Crystal record: Sn2Pt2SSe7 (Cm)

The starting structure is that of SnSe2 (P-3m1), with 1/2 of the Sn replaced by Pt and 1/8 of the Se replaced by S in one ordered arrangement.

Our DFT code relaxed the cell in r2SCAN+rVV10, with our DFT code's soft PAW datasets, plane waves to 500 eV, Gaussian smearing of 0.02 eV. That geometry also served for the hybrid HSE06 (our DFT code). A copy was also relaxed with rVV10 (our DFT code).

Computing times, on virtual CPUs of a shared AMD EPYC server
Method | k-points | One run
r2SCAN+rVV10 (our DFT code) | 4×4×5 | 85 s on 2 CPUs
r2SCAN+rVV10 (VASP) | 4×4×5 | not given
rVV10 (our DFT code) | 4×4×5 | 78 s on 1 CPU
r2SCAN (our DFT code) | 4×4×5 | 70 s on 1 CPU
TASK (VASP) | 4×4×5 | not given
HSE03 (our DFT code) | 2×2×3 | 92 s on 1 CPU
HSE06 (our DFT code) | 2×2×3 | 93 s on 1 CPU
One run is the wall time to compute the 12-atom cell from scratch, at fixed geometry with those k-points, plus any analysis of its bands, orbitals and charges, which differs between methods. Semilocal runs correct the energies, forces and stresses of HSE03 (our DFT code) and HSE06 (our DFT code) for a coarse k-mesh, and a single run's time leaves them out.

Spin-orbit coupling is left out of the properties listed below, though the crystal holds Pt. The formation energy's elemental references include the S8 molecule. The HSE06 k-mesh is coarse, which can put its gap about 0.05 eV off.

{"space_group": "Cm (No. 8)", "abc_angstrom": [12.959, 7.52, 5.787], "angles": [90, 90.89, 90], "sites": [["S", "2a", 0.3429, 0, 0.7629], ["Se", "4b", 0.4274, 0.2499, 0.2384], ["Se", "2a", 0.8423, 0, 0.7361], ["Se", "2a", 0.6579, 0, 0.2541], ["Se", "4b", 0.0717, 0.2493, 0.7601], ["Se", "2a", 0.1584, 0, 0.2595], ["Sn", "4b", 0.2509, 0.2474, 0.9956], ["Pt", "2a", 0.9999, 0, 0.9999], ["Pt", "2a", 0.4987, 0, 0.9991]]}

Property | r2SCAN+rVV10 | HSE06 | rVV10
Band gap (eV) | 0.65 | 1.02 | 0.00
Formation energy (eV/atom) | −0.473 | n/a | −0.369
Volume per atom (Å³) | 23.50 | n/a | 23.98
Bulk modulus (GPa) | n/a | n/a | 42
Harmonic-mean electron mass (m_e) | 0.462 | n/a | n/a

In r2SCAN+rVV10 the gap is indirect; the valence edge is mainly Se p; the conduction edge is mainly Se p and Pt d.

At 0 K, rVV10 finds no imaginary vibration at the zone centre.